Crystal record: Ge4S3Se3Te2 (P3m1)

This crystal was derived from Sn4S3Se3Te2 (P3m1; itself made from SnS2 by substitution) by replacing Sn by Ge.

Structure relaxed by rVV10 in our DFT code. Also run on that structure: the hybrid HSE06 (our DFT code) and v2-sregTM (VASP). Relaxed separately: r2SCAN+rVV10 (our DFT code).

Computing times, on virtual CPUs of a shared AMD EPYC server
Method | k-points | One run
rVV10 (our DFT code) | 9×9×1 | 33 s on 1 CPU
v2-sregTM (VASP) | 9×9×1 | not given
r2SCAN+rVV10 (our DFT code) | 9×9×1 | 25 s on 1 CPU
HISS (our DFT code) | 9×9×1 | 62 s on 6 CPUs
HSE06 (our DFT code) | 9×9×1 | 57 s on 6 CPUs
One run is the wall time to compute the 12-atom cell from scratch, at fixed geometry with those k-points, plus any analysis of its bands, orbitals and charges, which differs between methods.

rVV10: This metal's phonons change too much with the k-mesh or smearing to give. The formation energy's elemental references include the S8 molecule. HSE06 tends to make a metal's bands too wide and its moments too large, so a GGA is often nearer to measurement. v2-sregTM is a simplified and regularised form of Tao and Mo's meta-GGA. The density of states is a broadened average over interpolated bands, and can be 20% or more from the value at the Fermi level itself. The geometry comes from the rVV10 functional, which tends to make lattice constants too large, by up to about 3%.

The crystal is trigonal, P3m1 (No. 156), with a = 3.605 Å, c = 25.670 Å. Its sites are S 1c (2/3, 1/3, 0.3996), 1c (2/3, 1/3, 0.8577), 1b (1/3, 2/3, 0.6307); Se 1a (0, 0, 0.9716), 1a (0, 0, 0.5161), 1a (0, 0, 0.7431); Ge 1b (1/3, 2/3, 0.3480), 1c (2/3, 1/3, 0.0293), 1b (1/3, 2/3, 0.8030), 1c (2/3, 1/3, 0.5763); Te 1b (1/3, 2/3, 0.1221), 1a (0, 0, 0.2527).

Method | Formation energy (eV/atom) | Volume per atom (Å³) | Density of states within 0.4 eV of E_F (states/eV per atom)
rVV10 | −0.104 | 24.07 | 0.49
HSE06 | n/a | n/a | 0.32
v2-sregTM | n/a | n/a | 0.42
r2SCAN+rVV10 | −0.130 | 22.96 | 0.36

It has no band gap in rVV10, and the states at the Fermi level are mainly Te p and Se p. It has none in HISS or HSE06 either.

At 0 K, rVV10 finds a vibration that is very soft or unstable.